Crystal record: InGaSeTe (P4mm)

The starting structure is that of InTe (Pm-3m), with 1/2 of the Te replaced by Se and 1/2 of the In replaced by Ga in one ordered arrangement.

We optimised the atoms and lattice with plane-wave PBEsol in GPAW, keeping the symmetry. For comparison we relaxed it with the machine-learned potential MACE-MPA-0.

Computing times, on virtual CPUs of a shared Intel Xeon server
Method | k-points | One run
PBEsol (GPAW) | 12×12×5 | 53 s on 2 CPUs
r2SCAN (VASP) | 12×12×5 | not given
MACE-MPA-0 | n/a | under 1 s on 1 CPU
One run is the wall time to compute the 4-atom cell from scratch, at fixed geometry with those k-points, plus any analysis of its bands, orbitals and charges, which differs between methods.

A machine-learned potential finds that this structure, once disturbed, distorts and gains at least 280 meV per atom. The Fermi velocity is from interpolated bands, which at times puts it 10 to 20% too low. The density of states is a broadened average over interpolated bands, and can be 20% or more from the value at the Fermi level itself. A review of the runs doubts the density of states from PBEsol (GPAW) and r2SCAN (VASP), as the k-mesh, or the interpolation on it, may be too coarse.

{"space_group": "P4mm (No. 99)", "abc_angstrom": [3.516, 3.516, 7.475], "angles": [90, 90, 90], "sites": [["Ga", "1a", 0, 0, 0.5333], ["Se", "1b", 0.5, 0.5, 0.7326], ["In", "1a", 0, 0, 0.9747], ["Te", "1b", 0.5, 0.5, 0.2595]]}

Property | PBEsol | MACE-MPA-0
Formation energy (eV/atom) | −0.097 | −0.081
Volume per atom (Å³) | 23.10 | 24.60
Density of states at E_F (states/eV per atom) | 0.43 | n/a
Mean Fermi velocity (10⁵ m/s) | 8.2 | n/a

It has no band gap in PBEsol, and the states at the Fermi level are mainly Te p and Se p. With 15×15×7 k-points in place of 12×12×5, PBEsol gives a density of states at E_F of 0.47 states/eV per atom.

At 0 K, MACE-MPA-0 finds it unstable, with imaginary vibration at the zone centre (down to 29i cm⁻¹).